Relaxed structures: Ca

In pure Ca, every Ca atom was replaced by Li or Sr. Each began in the structure of Ca, and the atoms and the lattice relaxed within its symmetry.

Ca (Fm-3m), relaxed in revPBE (ABINIT):
{"group": "Fm-3m", "cell": {"a": 5.597}, "sites": [["Ca", "4a", 0, 0, 0]]}

Li (Fm-3m), relaxed in WC (SIESTA):
{"group": "Fm-3m", "cell": {"a": 4.306}, "sites": [["Li", "4a", 0, 0, 0]]}

Sr (Fm-3m), relaxed in revPBE (ABINIT):
{"group": "Fm-3m", "cell": {"a": 6.128}, "sites": [["Sr", "4a", 0, 0, 0]]}
